Relaxed structures: Mn3Pt12Sn

One point defect at a time was put into Mn3Pt12Sn: Pt vacancy (site 1 of 5); Pt vacancy (site 3 of 5). The perfect cell has 32 atoms. Its lattice was held, and the atoms relaxed.

Mn3Pt12Sn (P4/mmm), spin-polarized, relaxed in PBEsol:
{"group": "P4/mmm", "cell": {"a": 3.905, "c": 15.648}, "sites": [["Mn", "1a", 0, 0, 0], ["Mn", "2g", 0, 0, 0.2451], ["Pt", "1c", 0.5, 0.5, 0], ["Pt", "1d", 0.5, 0.5, 0.5], ["Pt", "2h", 0.5, 0.5, 0.2453], ["Pt", "4i", 0, 0.5, 0.1224], ["Pt", "4i", 0, 0.5, 0.3673], ["Sn", "1b", 0, 0, 0.5]]}

A neutral Pt vacancy (site 1 of 5) in Mn3Pt12Sn (P4/mmm), 32-atom cell, spin-polarized, relaxed in PBEsol:
{"group": "I4/mmm", "cell": {"a": 5.522, "c": 31.297}, "sites": [["Mn", "4c", 0, 0.5, 0], ["Mn", "8g", 0, 0.5, 0.1211], ["Pt", "2b", 0, 0, 0.5], ["Pt", "4e", 0, 0, 0.1212], ["Pt", "4e", 0, 0, 0.2494], ["Pt", "4e", 0, 0, 0.3783], ["Pt", "16m", 0.2465, 0.2465, 0.0594], ["Pt", "16m", 0.2497, 0.2497, 0.317], ["Sn", "4d", 0, 0.5, 0.25]]}

A neutral Pt vacancy (site 3 of 5) in Mn3Pt12Sn (P4/mmm), 32-atom cell, spin-polarized, relaxed in PBEsol:
{"group": "I4mm", "cell": {"a": 5.522, "c": 31.297}, "sites": [["Mn", "4b", 0, 0.5, 0.0013], ["Mn", "4b", 0, 0.5, 0.1227], ["Mn", "4b", 0, 0.5, 0.3774], ["Pt", "2a", 0, 0, 0.0014], ["Pt", "2a", 0, 0, 0.2481], ["Pt", "2a", 0, 0, 0.3773], ["Pt", "2a", 0, 0, 0.5008], ["Pt", "2a", 0, 0, 0.6226], ["Pt", "2a", 0, 0, 0.75], ["Pt", "2a", 0, 0, 0.8776], ["Pt", "8c", 0.2464, 0.2464, 0.1817], ["Pt", "8c", 0.2467, 0.2467, 0.0629], ["Pt", "8c", 0.2496, 0.2496, 0.3159], ["Pt", "8c", 0.2499, 0.2499, 0.4393], ["Sn", "4b", 0, 0.5, 0.2487]]}
